Monoclinic YSc3O8 from first principles

YSc3O8 was built from YO2 (C2/m) by replacing 75% of the Y by Lu in an ordered pattern, then replacing Lu by Sc.

Structure relaxed by HSE06 in our DFT code. Relaxed separately: r2SCAN (our DFT code) and the machine-learned potential MACE-MPA-0.

Computing times, on virtual CPUs of a shared AMD EPYC server
Method | k-points | One run
HSE06 (our DFT code) | 5×3×5 | 62 s on 2 CPUs
r2SCAN (our DFT code) | 7×4×7 | 94 s on 1 CPU
TM (VASP) | 7×4×7 | not given
r2SCAN+D3(BJ) (our DFT code) | 7×4×7 | 52 s on 1 CPU
SOGGA11-X (VASP) | 4×2×4 | not given
HSE06+BSE (VASP) | 6×4×6 | not given
MACE-MPA-0 | n/a | under 1 s on 1 CPU
One run is the wall time to compute the 12-atom cell from scratch, at fixed geometry with those k-points, plus any analysis of its bands, orbitals and charges, which differs between methods. Semilocal runs correct the energies, forces and stresses of HSE06 (our DFT code) for a coarse k-mesh, and a single run's time leaves them out. The time of a method with +BSE in its name includes its semilocal bands and screening, but not the run whose gap it borrows.

The HSE06 k-mesh is coarse, which can put its gap about 0.05 eV off.

data_YSc3O8
_symmetry_space_group_name_H-M 'Cm'
_symmetry_Int_Tables_number 8
_cell_length_a 12.856
_cell_length_b 3.452
_cell_length_c 6.609
_cell_angle_alpha 90
_cell_angle_beta 114.88
_cell_angle_gamma 90
loop_
_atom_site_label
_atom_site_fract_x
_atom_site_fract_y
_atom_site_fract_z
O1 0.5706 0 0.7275
O2 0.0674 0 0.1999
O3 0.925 0 0.7804
O4 0.4231 0 0.2801
O5 0.7276 0 0.131
O6 0.2345 0 0.6375
O7 0.7801 0 0.3704
O8 0.273 0 0.874
Sc1 0.8843 0 0.0641
Sc2 0.389 0 0.5682
Y1 0.6157 0 0.4336
Sc3 0.1097 0 0.9332

Y has 7 O at 2.22 to 2.32 Å; Sc has 7 O at 2.05 to 2.31 Å.

Property | HSE06 | r2SCAN | MACE-MPA-0
Band gap (eV) | 5.29 | 4.01 | n/a
Formation energy (eV/atom) | −3.022 | −3.152 | −3.019
Volume per atom (Å³) | 11.09 | 11.14 | 11.53
Bulk modulus (GPa) | n/a | n/a | 168
Harmonic-mean electron mass (m_e) | n/a | 1.569 | n/a
Shear modulus (GPa) | n/a | n/a | 62

In HSE06 the gap is indirect. SOGGA11-X typically makes a semiconductor's gap 1.6 eV too wide. The hybrid SOGGA11-X in the program VASP disagrees on the band gap, giving 7.64 eV. PBEsol in our DFT code disagrees on the shear modulus, giving 80 GPa. Excitons were added by the Bethe-Salpeter equation (HSE06+BSE, in VASP), on PBEsol bands moved rigidly to the gap of HSE06. In tests, such excitons' binding energies lay up to 35% above those of published calculations. The ions are held still. In a polar crystal their screening weakens the real binding, at times severalfold if it is well under 1 eV. The equation's k-mesh and limited bands can put its refractive index 5% off, or 10% near the absorption edge. HSE06's gap is often 1 to 3 eV too narrow in a wide-gap crystal, and about 1 eV in a thin film, which puts the excitons too low by as much, and an index up to 15% too high. In HSE06+BSE, the lowest direct exciton's binding energy is 0.98 eV, the lowest bright exciton's energy is 4.48 eV and the mean refractive index at 589 nm is 2.13. The binding energy counts from the smallest direct gap, and that exciton is bright.

At 0 K, HSE06 finds no imaginary vibration at the zone centre.